Relaxed structures: PdNi2Si3

A uniaxial stress strained PdNi2Si3 along [100]. Positive strain is tensile. The atoms and the rest of the lattice relaxed, so that the only stress is the imposed one.

PdNi2Si3 (P4mm), -2% uniaxial strain along [100], relaxed in LDA (VASP):
{"group": "Pmm2", "cell": {"a": 3.112, "b": 3.235, "c": 14.351}, "sites": [["Ni", "1a", 0, 0, 0.2287], ["Ni", "1a", 0, 0, 0.5485], ["Ni", "1a", 0, 0, 0.8906], ["Ni", "1d", 0.5, 0.5, 0.4473], ["Pd", "1d", 0.5, 0.5, 0.1196], ["Pd", "1d", 0.5, 0.5, 0.7786], ["Si", "1a", 0, 0, 0.0509], ["Si", "1a", 0, 0, 0.3884], ["Si", "1a", 0, 0, 0.7094], ["Si", "1d", 0.5, 0.5, 0.2878], ["Si", "1d", 0.5, 0.5, 0.6044], ["Si", "1d", 0.5, 0.5, 0.9459]]}

PdNi2Si3 (P4mm), -1% uniaxial strain along [100], relaxed in LDA (VASP):
{"group": "Pmm2", "cell": {"a": 3.144, "b": 3.206, "c": 14.347}, "sites": [["Ni", "1a", 0, 0, 0.2286], ["Ni", "1a", 0, 0, 0.5485], ["Ni", "1a", 0, 0, 0.8905], ["Ni", "1d", 0.5, 0.5, 0.4473], ["Pd", "1d", 0.5, 0.5, 0.1195], ["Pd", "1d", 0.5, 0.5, 0.7786], ["Si", "1a", 0, 0, 0.0508], ["Si", "1a", 0, 0, 0.3883], ["Si", "1a", 0, 0, 0.7095], ["Si", "1d", 0.5, 0.5, 0.2878], ["Si", "1d", 0.5, 0.5, 0.6045], ["Si", "1d", 0.5, 0.5, 0.946]]}

PdNi2Si3 (P4mm), +1% uniaxial strain along [100], relaxed in LDA (VASP):
{"group": "Pmm2", "cell": {"a": 3.146, "b": 3.208, "c": 14.34}, "sites": [["Ni", "1a", 0, 0, 0.1095], ["Ni", "1a", 0, 0, 0.4514], ["Ni", "1a", 0, 0, 0.7715], ["Ni", "1d", 0.5, 0.5, 0.5527], ["Pd", "1d", 0.5, 0.5, 0.2214], ["Pd", "1d", 0.5, 0.5, 0.8805], ["Si", "1a", 0, 0, 0.2904], ["Si", "1a", 0, 0, 0.6117], ["Si", "1a", 0, 0, 0.9492], ["Si", "1d", 0.5, 0.5, 0.054], ["Si", "1d", 0.5, 0.5, 0.3955], ["Si", "1d", 0.5, 0.5, 0.7123]]}

PdNi2Si3 (P4mm), +2% uniaxial strain along [100], relaxed in LDA (VASP):
{"group": "Pmm2", "cell": {"a": 3.12, "b": 3.239, "c": 14.33}, "sites": [["Ni", "1a", 0, 0, 0.1095], ["Ni", "1a", 0, 0, 0.4515], ["Ni", "1a", 0, 0, 0.7715], ["Ni", "1d", 0.5, 0.5, 0.5527], ["Pd", "1d", 0.5, 0.5, 0.2214], ["Pd", "1d", 0.5, 0.5, 0.8805], ["Si", "1a", 0, 0, 0.2903], ["Si", "1a", 0, 0, 0.6116], ["Si", "1a", 0, 0, 0.9491], ["Si", "1d", 0.5, 0.5, 0.0541], ["Si", "1d", 0.5, 0.5, 0.3955], ["Si", "1d", 0.5, 0.5, 0.7123]]}

PdNi2Si3 (P4mm), +2% uniaxial strain along [100], other dimensions held, relaxed in LDA (VASP):
{"group": "Pmm2", "cell": {"a": 3.176, "b": 3.239, "c": 14.343}, "sites": [["Ni", "1a", 0, 0, 0.1095], ["Ni", "1a", 0, 0, 0.4512], ["Ni", "1a", 0, 0, 0.7717], ["Ni", "1d", 0.5, 0.5, 0.5529], ["Pd", "1d", 0.5, 0.5, 0.2216], ["Pd", "1d", 0.5, 0.5, 0.8808], ["Si", "1a", 0, 0, 0.2897], ["Si", "1a", 0, 0, 0.6117], ["Si", "1a", 0, 0, 0.9487], ["Si", "1d", 0.5, 0.5, 0.0542], ["Si", "1d", 0.5, 0.5, 0.3955], ["Si", "1d", 0.5, 0.5, 0.7125]]}
